Relaxed structures: HfZr2TiN4

In HfZr2TiN4, every Ti atom was replaced by V, Cr or Mo. Each began in the structure of HfZr2TiN4, and the atoms and the lattice relaxed within its symmetry.

HfZr2VN4 (C2/m), spin-polarized, relaxed in PBEsol (VASP):
{"group": "C2/m", "cell": {"a": 10.355, "b": 3.152, "c": 5.458, "beta": 99.99}, "sites": [["Hf", "2d", 0, 0.5, 0.5], ["N", "4i", 0.1181, 0.5, 0.8747], ["N", "4i", 0.1211, 0, 0.3726], ["V", "2a", 0, 0, 0], ["Zr", "4i", 0.2453, 0.5, 0.2414]]}

HfZr2CrN4 (C2/m), spin-polarized, relaxed in PBEsol (VASP):
{"group": "C2/m", "cell": {"a": 10.28, "b": 3.159, "c": 5.441, "beta": 100.04}, "sites": [["Cr", "2a", 0, 0, 0], ["Hf", "2d", 0, 0.5, 0.5], ["N", "4i", 0.1169, 0.5, 0.8758], ["N", "4i", 0.1211, 0, 0.3722], ["Zr", "4i", 0.2428, 0.5, 0.2403]]}

HfZr2MoN4 (C2/m), relaxed in PBEsol (VASP):
{"group": "C2/m", "cell": {"a": 10.363, "b": 3.162, "c": 5.577, "beta": 101.05}, "sites": [["Hf", "2d", 0, 0.5, 0.5], ["Mo", "2a", 0, 0, 0], ["N", "4i", 0.1234, 0, 0.3864], ["N", "4i", 0.1247, 0.5, 0.8636], ["Zr", "4i", 0.237, 0.5, 0.2379]]}

HfZr2CrN4 (C2/m), held on the lattice of HfZr2TiN4, spin-polarized, relaxed in r2SCAN (VASP):
{"group": "C2/m", "cell": {"a": 10.548, "b": 3.174, "c": 5.502, "beta": 99.89}, "sites": [["Cr", "2a", 0, 0, 0], ["Hf", "2d", 0, 0.5, 0.5], ["N", "4i", 0.1153, 0.5, 0.8787], ["N", "4i", 0.1172, 0, 0.3646], ["Zr", "4i", 0.2464, 0.5, 0.247]]}

HfZr2CrN4 (C2/m), held on the lattice of HfZr2TiN4, spin-polarized, relaxed in PBEsol (VASP):
{"group": "C2/m", "cell": {"a": 10.474, "b": 3.154, "c": 5.461, "beta": 99.91}, "sites": [["Cr", "2a", 0, 0, 0], ["Hf", "2d", 0, 0.5, 0.5], ["N", "4i", 0.1168, 0.5, 0.8758], ["N", "4i", 0.1207, 0, 0.3722], ["Zr", "4i", 0.2426, 0.5, 0.2407]]}
